Relaxed structures: BaAg2SnS4

Films of BaAg2SnS4 with (001) faces were cut to different thicknesses. Each has the bulk's composition, and bare surfaces. The in-plane lattice was held at the bulk's, and all atoms relaxed.

The (001) surface of BaAg2SnS4 (I222), 4.2 Å film, relaxed in PBE (GPAW):
8
Lattice="6.8506 0 0 0 7.3662 0 0 0 16.0529" pbc="T T F"
Ag 3.425 0 6.575
S 1.495 1.44 6.689
S 5.355 5.926 6.689
Sn 0 0 8.026
Ba 3.425 3.683 8.026
S 5.355 1.44 9.364
S 1.495 5.926 9.364
Ag 3.425 0 9.478

The (001) surface of BaAg2SnS4 (I222), 8.3 Å film, relaxed in PBE (GPAW):
16
Lattice="6.8506 0 0 0 7.3662 0 0 0 20.209" pbc="T T F"
Ag 3.425 0 6.604
S 1.527 1.445 6.588
S 5.324 5.922 6.588
Sn 0 0 7.805
Ba 3.425 3.683 8.277
S 5.49 1.39 9.324
S 1.36 5.976 9.324
Ag 3.425 0 9.633
Ag 0 3.683 10.576
S 2.065 2.293 10.885
S 4.786 5.073 10.885
Ba 0 0 11.932
Sn 3.425 3.683 12.404
S 4.952 2.238 13.621
Ag 0 3.683 13.605
S 1.898 5.128 13.621

The (001) surface of BaAg2SnS4 (I222), 12.5 Å film, relaxed in PBE (GPAW):
24
Lattice="6.8506 0 0 0 7.3662 0 0 0 24.3651" pbc="T T F"
Ag 3.425 0 6.592
S 1.511 1.427 6.598
S 5.339 5.939 6.598
Sn 0 0 7.869
Ba 3.425 3.683 8.182
S 5.477 1.387 9.372
S 1.374 5.979 9.372
Ag 3.425 0 9.579
Ag 0 3.683 10.612
S 2.024 2.286 10.777
S 4.826 5.08 10.777
Ba 0 0 12.183
Sn 3.425 3.683 12.183
S 4.826 2.286 13.588
S 2.024 5.08 13.588
Ag 0 3.683 13.753
Ag 3.425 0 14.786
S 1.374 1.387 14.993
S 5.477 5.979 14.993
Ba 3.425 3.683 16.183
Sn 0 0 16.496
Ag 3.425 0 17.774
S 5.339 1.427 17.767
S 1.511 5.939 17.767
